Relaxed structures: Ti2PBr

The amount of Se in strained Ti2PBr was varied, by putting it in place of one Br atom in cells of 36 and 16 atoms. In each cell the atoms and the lattice normal to the strained plane relaxed.

Ti2PBr (P-6m2), under +2% of biaxial strain in the (0001) plane (on the ordered crystal's own axes), relaxed in PBE (GPAW):
{"group": "P-6m2", "cell": {"a": 3.415, "c": 6.98}, "sites": [["Br", "1e", "2/3", "1/3", 0], ["P", "1b", 0, 0, 0.5], ["Ti", "2h", "1/3", "2/3", 0.2847]]}

Se substituting for Br in Ti2PBr (P-6m2), under +2% of biaxial strain in the (0001) plane (on the ordered crystal's own axes), 11.1% Se, relaxed in PBE (GPAW):
{"group": "R3m", "cell": {"a": 10.245, "c": 20.746}, "sites": [["Br", "3a", 0, 0, 0.3342], ["Br", "3a", 0, 0, 0.6662], ["Br", "18c", 0.0002, 0.332, 0.3334], ["P", "9b", 0.1071, 0.5536, 0.168], ["P", "9b", 0.1079, 0.5539, 0.499], ["P", "9b", 0.1111, 0.2222, 0.1663], ["Se", "3a", 0, 0, 0.9998], ["Ti", "9b", 0.2115, 0.1057, 0.9072], ["Ti", "9b", 0.2138, 0.1069, 0.0917], ["Ti", "9b", 0.2185, 0.1093, 0.429], ["Ti", "9b", 0.2197, 0.1099, 0.239], ["Ti", "9b", 0.221, 0.1105, 0.7608], ["Ti", "9b", 0.2215, 0.4431, 0.2389]]}

Se substituting for Br in Ti2PBr (P-6m2), under +2% of biaxial strain in the (0001) plane (on the ordered crystal's own axes), 25% Se, relaxed in PBE (GPAW):
{"group": "P-6m2", "cell": {"a": 6.83, "c": 6.838}, "sites": [["Br", "3j", 0.0017, 0.5009, 0], ["P", "1f", "2/3", "1/3", 0.5], ["P", "3k", 0.166, 0.3319, 0.5], ["Se", "1a", 0, 0, 0], ["Ti", "2h", "1/3", "2/3", 0.2831], ["Ti", "6n", 0.3245, 0.1623, 0.2758]]}
